Magnetic moments of NaNi4F13 (I-4)

The starting structure is that of KSb4F13 (I-4), with Sb replaced by Ni, and K replaced by Na.

VASP relaxed the atoms and the lattice in PBE+U, with PBE PAW potentials (F, Na_pv, Ni_pv), a 520 eV cutoff, Gaussian smearing of 0.05 eV, U = 6.2 eV on Ni d and 5×5×5 k-points along the computed cell's own vectors. r2SCAN was run once at that geometry, with no U, from the same starting spins. The spins are collinear and spin–orbit coupling is left out, so no moment has an orbital part. An atom's moment is the part within a sphere round it, so the atoms' moments needn't add up to the cell's. In a test, such moments on V to Ni lay typically 0.2 to 0.4 μB from measured ordered moments. In a test, a search of spin orders like the one below ended with antiparallel spins for three in four known antiferromagnets, and with parallel ones for seven in eight ferromagnets.

Computing times, on virtual CPUs of a shared server
Method | k-points | Work | Runs | Total CPU time
PBE+U (VASP) | 5×5×5 | 1 cell of 18 atoms, relaxed | 19 | 52 h
r2SCAN (VASP) | 5×5×5 | 1 cell of 18 atoms, fixed geometry | 1 | 2.7 h
A total includes any relaxation, mostly from another method's geometry, and further runs for band edges, spin states, other properties or references, whose cells and meshes can differ.

A machine-learned potential finds that the relaxed structure, once disturbed, distorts and gains about 80 meV per atom or more. The atoms moved far, or the cell changed much in shape, as it relaxed. So its bonds may not be those of the starting structure. The PBE+U formation energy is against the pure elements, each relaxed by the same method but with no U on Ni. It includes the fitted corrections of Wang et al. (2021) that the Materials Project uses: −0.462 eV for each F and −2.541 eV for each Ni. In a test on known compounds, such values lay typically 0.05 eV per atom from measured enthalpies, and over 0.18 in one case of ten. It doesn't show whether the crystal is stable against other compounds.

The crystal is tetragonal (I-4). Its 18-atom cell in extended XYZ format, in Å:
18
Lattice="-4.5999 4.5999 2.4115 4.5999 -4.5999 2.4115 4.5999 4.5999 -2.4115" pbc="T T T"
F 2.336 -0.961 1.605
F 0.961 2.336 3.218
F 3.639 2.264 0.807
F 2.264 5.561 -0.807
F -1.073 1.2 4.136
F 4.6 0 1.206
F 0.864 6.175 1.435
F -1.575 5.464 0.976
F 1.575 3.736 0.976
F -0.864 3.025 1.435
F 5.673 3.4 1.724
F 1.2 1.073 0.687
F 3.4 3.527 -1.724
Na 0 0 2.411
Ni 4.299 1.984 2.428
Ni -1.984 4.299 2.395
Ni 6.584 0.301 -0.017
Ni 0.301 2.616 0.017

Spin moments in μB, in the same order of atoms:
PBE+U: −0.25 0.25 0.25 −0.25 −0.07 0.00 0.02 −0.02 −0.02 0.02 −0.07 0.07 0.07 0.00 2.25 −2.25 −2.25 2.25
r2SCAN: −0.31 0.31 0.31 −0.31 −0.07 0.00 0.02 −0.02 −0.02 0.02 −0.07 0.08 0.08 0.00 2.09 −2.09 −2.09 2.09

Net spin moment of the 18-atom cell: PBE+U gives 0.00 μB, r2SCAN gives 0.00 μB
Formation energy: PBE+U gives −1.859 eV/atom
Volume: PBE+U gives 11.34 Å³ per atom

In PBE+U the state given has antiparallel spins that cancel, and a gap at the computed k-points. Its spins started with sizes of 3 μB on Ni. The crystal was first relaxed from a start with parallel spins, and two other patterns of signs were then tried at that geometry. The lower lay 54 meV per atom of Ni below the first state, so it was relaxed in its turn and is the one given. The first had parallel spins, with a net moment of 12.00 μB for this cell. An order that wasn't tried may lie lower. The same was done from low starting moments on Ni, which ended 28 meV per atom higher, with up to 1.4 μB on Ni. The relaxation kept the symmetry of the atoms and their starting spins. Any distortions of under 0.02 Å were then averaged out.